Relaxed structures: Sc2Ti2BiSb

In Sc2Ti2BiSb, one Sb atom in 5 was replaced by Si, Sn or Pb. All runs used one cell of 30 atoms, in which the atoms and the lattice relaxed.

Si substituting for Sb in Sc2Ti2BiSb (I4mm), 1 in 5, relaxed in r2SCAN (our DFT code):
{"group": "I4", "cell": {"a": 9.079, "c": 15.474}, "sites": [["Bi", "2a", 0, 0, 0.2051], ["Bi", "8c", 0.1002, 0.299, 0.7042], ["Sb", "8c", 0.0948, 0.3022, 0.4346], ["Sc", "2a", 0, 0, 0.4004], ["Sc", "2a", 0, 0, 0.7559], ["Sc", "8c", 0.0968, 0.2822, 0.9014], ["Sc", "8c", 0.1004, 0.3011, 0.2446], ["Si", "2a", 0, 0, 0.9453], ["Ti", "4b", 0, 0.5, 0.0665], ["Ti", "8c", 0.0958, 0.8023, 0.0634], ["Ti", "8c", 0.102, 0.8003, 0.5658]]}

Si substituting for Sb in Sc2Ti2BiSb (I4mm), 1 in 5, relaxed in PBEsol (our DFT code):
{"group": "I4", "cell": {"a": 8.964, "c": 15.377}, "sites": [["Bi", "2a", 0, 0, 0.2046], ["Bi", "8c", 0.1001, 0.2986, 0.704], ["Sb", "8c", 0.0946, 0.3023, 0.4348], ["Sc", "2a", 0, 0, 0.3991], ["Sc", "2a", 0, 0, 0.7569], ["Sc", "8c", 0.0971, 0.283, 0.9003], ["Sc", "8c", 0.0999, 0.3011, 0.2455], ["Si", "2a", 0, 0, 0.9449], ["Ti", "4b", 0, 0.5, 0.0669], ["Ti", "8c", 0.0967, 0.8025, 0.0635], ["Ti", "8c", 0.1021, 0.8005, 0.5658]]}

Si substituting for Sb in Sc2Ti2BiSb (I4mm), 1 in 5, relaxed in SG4 (VASP):
{"group": "I4", "cell": {"a": 8.968, "c": 15.395}, "sites": [["Bi", "2a", 0, 0, 0.2041], ["Bi", "8c", 0.1001, 0.2986, 0.7037], ["Sb", "8c", 0.0945, 0.3024, 0.4352], ["Sc", "2a", 0, 0, 0.3984], ["Sc", "2a", 0, 0, 0.757], ["Sc", "8c", 0.0973, 0.2832, 0.8998], ["Sc", "8c", 0.0999, 0.3011, 0.2459], ["Si", "2a", 0, 0, 0.9452], ["Ti", "4b", 0, 0.5, 0.067], ["Ti", "8c", 0.0968, 0.8023, 0.0637], ["Ti", "8c", 0.1022, 0.8005, 0.5659]]}

Si substituting for Sb in Sc2Ti2BiSb (I4mm), 1 in 5, relaxed in HSE06 (our DFT code):
{"group": "I4", "cell": {"a": 9.053, "c": 15.44}, "sites": [["Bi", "2a", 0, 0, 0.2042], ["Bi", "8c", 0.1001, 0.2991, 0.7037], ["Sb", "8c", 0.0942, 0.3023, 0.4353], ["Sc", "2a", 0, 0, 0.4002], ["Sc", "2a", 0, 0, 0.7559], ["Sc", "8c", 0.0973, 0.2812, 0.9013], ["Sc", "8c", 0.1007, 0.301, 0.2452], ["Si", "2a", 0, 0, 0.9466], ["Ti", "4b", 0, 0.5, 0.0664], ["Ti", "8c", 0.0942, 0.8009, 0.063], ["Ti", "8c", 0.1021, 0.8002, 0.5655]]}

Sn substituting for Sb in Sc2Ti2BiSb (I4mm), 1 in 5, relaxed in r2SCAN (our DFT code):
{"group": "I4", "cell": {"a": 9.129, "c": 15.543}, "sites": [["Bi", "2a", 0, 0, 0.2039], ["Bi", "8c", 0.0999, 0.3001, 0.7049], ["Sb", "8c", 0.0997, 0.2997, 0.4359], ["Sc", "2a", 0, 0, 0.3997], ["Sc", "2a", 0, 0, 0.7447], ["Sc", "8c", 0.0999, 0.2997, 0.245], ["Sc", "8c", 0.1, 0.2996, 0.9005], ["Sn", "2a", 0, 0, 0.9356], ["Ti", "4b", 0, 0.5, 0.0667], ["Ti", "8c", 0.0998, 0.8004, 0.5667], ["Ti", "8c", 0.1002, 0.7989, 0.0666]]}

Sn substituting for Sb in Sc2Ti2BiSb (I4mm), 1 in 5, relaxed in PBEsol (our DFT code):
{"group": "I4", "cell": {"a": 9.015, "c": 15.438}, "sites": [["Bi", "2a", 0, 0, 0.2038], ["Bi", "8c", 0.0998, 0.3002, 0.7046], ["Sb", "8c", 0.1, 0.2998, 0.4361], ["Sc", "2a", 0, 0, 0.3988], ["Sc", "2a", 0, 0, 0.7454], ["Sc", "8c", 0.0999, 0.2997, 0.246], ["Sc", "8c", 0.1, 0.3, 0.8994], ["Sn", "2a", 0, 0, 0.9356], ["Ti", "4b", 0, 0.5, 0.0668], ["Ti", "8c", 0.0998, 0.8002, 0.5668], ["Ti", "8c", 0.1001, 0.7993, 0.0667]]}

Sn substituting for Sb in Sc2Ti2BiSb (I4mm), 1 in 5, relaxed in SG4 (VASP):
{"group": "I4", "cell": {"a": 9.019, "c": 15.458}, "sites": [["Bi", "2a", 0, 0, 0.2034], ["Bi", "8c", 0.0998, 0.3002, 0.7042], ["Sb", "8c", 0.1, 0.2997, 0.4365], ["Sc", "2a", 0, 0, 0.3982], ["Sc", "2a", 0, 0, 0.7458], ["Sc", "8c", 0.0999, 0.2997, 0.2464], ["Sc", "8c", 0.1, 0.3001, 0.8988], ["Sn", "2a", 0, 0, 0.936], ["Ti", "4b", 0, 0.5, 0.0668], ["Ti", "8c", 0.0998, 0.8002, 0.5669], ["Ti", "8c", 0.1001, 0.7993, 0.0668]]}

Sn substituting for Sb in Sc2Ti2BiSb (I4mm), 1 in 5, relaxed in HSE06 (our DFT code):
{"group": "I4", "cell": {"a": 9.099, "c": 15.517}, "sites": [["Bi", "2a", 0, 0, 0.4028], ["Bi", "8c", 0.0998, 0.3002, 0.9043], ["Sb", "8c", 0.0996, 0.2995, 0.6366], ["Sc", "2a", 0, 0, 0.599], ["Sc", "2a", 0, 0, 0.9453], ["Sc", "8c", 0.0998, 0.2996, 0.4457], ["Sc", "8c", 0.0999, 0.2996, 0.1002], ["Sn", "2a", 0, 0, 0.1364], ["Ti", "4b", 0, 0.5, 0.2665], ["Ti", "8c", 0.0998, 0.8006, 0.7666], ["Ti", "8c", 0.1006, 0.7983, 0.2663]]}

Pb substituting for Sb in Sc2Ti2BiSb (I4mm), 1 in 5, relaxed in r2SCAN (our DFT code):
{"group": "I4", "cell": {"a": 9.138, "c": 15.559}, "sites": [["Bi", "2a", 0, 0, 0.4034], ["Bi", "8c", 0.0997, 0.3002, 0.9051], ["Pb", "2a", 0, 0, 0.1333], ["Sb", "8c", 0.1008, 0.2992, 0.636], ["Sc", "2a", 0, 0, 0.5993], ["Sc", "2a", 0, 0, 0.9424], ["Sc", "8c", 0.0997, 0.2994, 0.4451], ["Sc", "8c", 0.1004, 0.3029, 0.1003], ["Ti", "4b", 0, 0.5, 0.2667], ["Ti", "8c", 0.0993, 0.8001, 0.7669], ["Ti", "8c", 0.1019, 0.7981, 0.2674]]}

Pb substituting for Sb in Sc2Ti2BiSb (I4mm), 1 in 5, relaxed in PBEsol (our DFT code):
{"group": "I4", "cell": {"a": 9.025, "c": 15.454}, "sites": [["Bi", "2a", 0, 0, 0.2035], ["Bi", "8c", 0.0997, 0.3004, 0.7047], ["Pb", "2a", 0, 0, 0.9332], ["Sb", "8c", 0.1012, 0.2992, 0.4364], ["Sc", "2a", 0, 0, 0.3986], ["Sc", "2a", 0, 0, 0.7429], ["Sc", "8c", 0.0999, 0.2994, 0.2461], ["Sc", "8c", 0.1005, 0.3035, 0.8992], ["Ti", "4b", 0, 0.5, 0.0667], ["Ti", "8c", 0.0994, 0.7999, 0.567], ["Ti", "8c", 0.1011, 0.7986, 0.0676]]}

Pb substituting for Sb in Sc2Ti2BiSb (I4mm), 1 in 5, relaxed in SG4 (VASP):
{"group": "I4", "cell": {"a": 9.029, "c": 15.473}, "sites": [["Bi", "2a", 0, 0, 0.2031], ["Bi", "8c", 0.0997, 0.3004, 0.7043], ["Pb", "2a", 0, 0, 0.9336], ["Sb", "8c", 0.1012, 0.2992, 0.4368], ["Sc", "2a", 0, 0, 0.3981], ["Sc", "2a", 0, 0, 0.7433], ["Sc", "8c", 0.0999, 0.2993, 0.2465], ["Sc", "8c", 0.1004, 0.3035, 0.8987], ["Ti", "4b", 0, 0.5, 0.0668], ["Ti", "8c", 0.0994, 0.7999, 0.5671], ["Ti", "8c", 0.1012, 0.7986, 0.0677]]}

Pb substituting for Sb in Sc2Ti2BiSb (I4mm), 1 in 5, relaxed in HSE06 (our DFT code):
{"group": "I4", "cell": {"a": 9.106, "c": 15.531}, "sites": [["Bi", "2a", 0, 0, 0.402], ["Bi", "8c", 0.0998, 0.3, 0.9045], ["Pb", "2a", 0, 0, 0.1344], ["Sb", "8c", 0.1009, 0.2985, 0.6368], ["Sc", "2a", 0, 0, 0.5983], ["Sc", "2a", 0, 0, 0.9434], ["Sc", "8c", 0.0993, 0.2993, 0.4456], ["Sc", "8c", 0.0998, 0.3035, 0.1], ["Ti", "4b", 0, 0.5, 0.2664], ["Ti", "8c", 0.099, 0.8005, 0.7669], ["Ti", "8c", 0.1054, 0.7983, 0.2673]]}
